Relaxed structures: Al4AsP3

One point defect at a time was put into Al4AsP3: Al-on-P antisite; As-on-P antisite; As interstitial. The perfect cell has 32 atoms. Its lattice was held, and the atoms relaxed.

A neutral Al-on-P antisite in Al4AsP3 (P-43m), 32-atom cell, spin-polarized, relaxed in PBEsol (GPAW):
{"group": "I-42m", "cell": {"a": 11.054, "c": 11.054}, "sites": [["Al", "2b", 0, 0, 0.5], ["Al", "8i", 0.125, 0.125, 0.1225], ["Al", "8i", 0.1251, 0.1251, 0.6469], ["Al", "16j", 0.1192, 0.3749, 0.3752], ["As", "8i", 0.2442, 0.2442, 0.5011], ["P", "2a", 0, 0, 0], ["P", "4c", 0, 0.5, 0], ["P", "16j", 0.0015, 0.2545, 0.2415]]}

A neutral As-on-P antisite in Al4AsP3 (P-43m), 32-atom cell, relaxed in PBEsol (GPAW):
{"group": "I-42m", "cell": {"a": 11.054, "c": 11.054}, "sites": [["Al", "8i", 0.1224, 0.1224, 0.127], ["Al", "8i", 0.1261, 0.1261, 0.6306], ["Al", "16j", 0.1223, 0.3772, 0.3733], ["As", "2b", 0, 0, 0.5], ["As", "8i", 0.2491, 0.2491, 0.9998], ["P", "2a", 0, 0, 0], ["P", "4c", 0, 0.5, 0], ["P", "16j", 0.0001, 0.251, 0.2489]]}

A neutral As interstitial in Al4AsP3 (P-43m), 32-atom cell, spin-polarized, relaxed in PBEsol (GPAW):
33
Lattice="-5.527 0 7.8163 -5.527 0 -7.8163 5.527 -7.8163 0" pbc="T T T"
Al -0.049 -7.808 -7.743
As -0.988 -5.921 -5.159
P -1.395 -1.99 -3.88
P -6.927 -1.919 -3.901
Al -5.459 -0.07 -3.933
P -0.961 -5.82 -2.879
P -4.223 -3.849 -1.92
Al -2.721 -2.012 -1.919
Al -8.22 -1.923 -1.919
As -4.108 -0.031 -1.914
Al -2.939 -5.788 -1.713
Al -0.093 -7.813 0.012
Al -5.6 -3.929 0.002
Al -0.06 -3.896 -0.038
P -6.892 -1.965 0.007
P -1.382 -1.944 0.014
P -1.425 -5.846 0.119
Al 2.446 -5.941 1.571
Al -8.209 -1.976 1.946
Al -2.726 -1.9 1.948
P -9.603 -0.081 1.945
P -4.266 -0.09 1.935
Al -2.775 -5.913 2.016
As -4.138 -3.887 1.979
As 1.31 -3.865 1.962
P -1.381 -5.859 3.888
Al -5.602 -0.012 3.894
Al -0.072 -3.893 3.961
Al -5.456 -3.837 4.057
Al -2.786 -5.807 5.748
P -4.059 -3.819 5.942
As -4.196 -0.012 5.88
P -1.44 -5.875 7.632
